Relaxed structures: Ru3Ir5

The amount of Cu in Ru3Ir5 was varied, by putting it in place of one Ru atom (site 1 of 3) in cells of 32 and 16 atoms. In each cell the atoms and the lattice relaxed.

Cu substituting for Ru (site 1 of 3) in Ru3Ir5 (Amm2), 8.33% Cu, relaxed in r2SCAN (VASP):
{"group": "Cmm2", "cell": {"a": 8.697, "b": 10.888, "c": 9.449}, "sites": [["Cu", "2b", 0, 0.5, 0.1666], ["Ir", "4c", 0.25, 0.25, 0.8335], ["Ir", "4d", 0.2492, 0, 0.3318], ["Ir", "4e", 0, 0.1246, 0.9155], ["Ir", "4e", 0, 0.1265, 0.4173], ["Ir", "4e", 0, 0.3738, 0.4162], ["Ir", "4e", 0, 0.3757, 0.9157], ["Ir", "8f", 0.2489, 0.1249, 0.0843], ["Ir", "8f", 0.2499, 0.3756, 0.5839], ["Ru", "2a", 0, 0, 0.1653], ["Ru", "2a", 0, 0, 0.6669], ["Ru", "2b", 0, 0.5, 0.6671], ["Ru", "4c", 0.25, 0.25, 0.3313], ["Ru", "4d", 0.2491, 0.5, 0.8341], ["Ru", "4e", 0, 0.2487, 0.1687], ["Ru", "4e", 0, 0.2505, 0.6665]]}

Cu substituting for Ru (site 1 of 3) in Ru3Ir5 (Amm2), 8.33% Cu, relaxed in PBEsol (VASP):
{"group": "Cmm2", "cell": {"a": 8.656, "b": 10.831, "c": 9.395}, "sites": [["Cu", "2b", 0, 0.5, 0.1666], ["Ir", "4c", 0.25, 0.25, 0.8333], ["Ir", "4d", 0.2493, 0, 0.3318], ["Ir", "4e", 0, 0.1245, 0.9156], ["Ir", "4e", 0, 0.1264, 0.4171], ["Ir", "4e", 0, 0.3737, 0.4163], ["Ir", "4e", 0, 0.3757, 0.9158], ["Ir", "8f", 0.2488, 0.1249, 0.0844], ["Ir", "8f", 0.25, 0.3756, 0.584], ["Ru", "2a", 0, 0, 0.1654], ["Ru", "2a", 0, 0, 0.6669], ["Ru", "2b", 0, 0.5, 0.6671], ["Ru", "4c", 0.25, 0.25, 0.3314], ["Ru", "4d", 0.2492, 0.5, 0.834], ["Ru", "4e", 0, 0.2489, 0.1685], ["Ru", "4e", 0, 0.2506, 0.6664]]}

Cu substituting for Ru (site 1 of 3) in Ru3Ir5 (Amm2), 16.7% Cu, relaxed in r2SCAN (VASP):
16
Lattice="5.4507 0 0 -2.7253 4.7118 -4.3422 2.7253 4.7118 4.3422" pbc="T T T"
Ir -1.382 3.92 -3.257
Ir 1.382 3.92 -3.257
Ir 0 3.131 -1.082
Ru 2.725 3.131 -1.091
Ir 1.363 5.503 -1.096
Ir 4.087 5.503 -1.096
Ru 0 7.843 -1.08
Ir 2.725 7.843 -1.089
Ru 2.725 1.589 1.086
Ru 5.451 1.586 1.086
Ir 1.367 3.916 1.086
Ir 4.083 3.916 1.086
Cu 2.725 6.272 1.086
Ru 5.451 6.307 1.086
Ir 4.087 5.503 3.267
Ir 6.814 5.503 3.267

Cu substituting for Ru (site 1 of 3) in Ru3Ir5 (Amm2), 16.7% Cu, relaxed in PBEsol (VASP):
16
Lattice="5.4203 0 0 -2.7101 4.6854 -4.3224 2.7101 4.6854 4.3224" pbc="T T T"
Ir -1.374 3.899 -3.242
Ir 1.374 3.899 -3.242
Ir 0 3.113 -1.077
Ru 2.71 3.114 -1.085
Ir 1.355 5.473 -1.091
Ir 4.065 5.473 -1.091
Ru 0 7.799 -1.076
Ir 2.71 7.799 -1.085
Ru 2.71 1.578 1.081
Ru 5.42 1.576 1.081
Ir 1.36 3.894 1.081
Ir 4.06 3.894 1.081
Cu 2.71 6.237 1.081
Ru 5.42 6.27 1.081
Ir 4.065 5.473 3.252
Ir 6.776 5.473 3.252
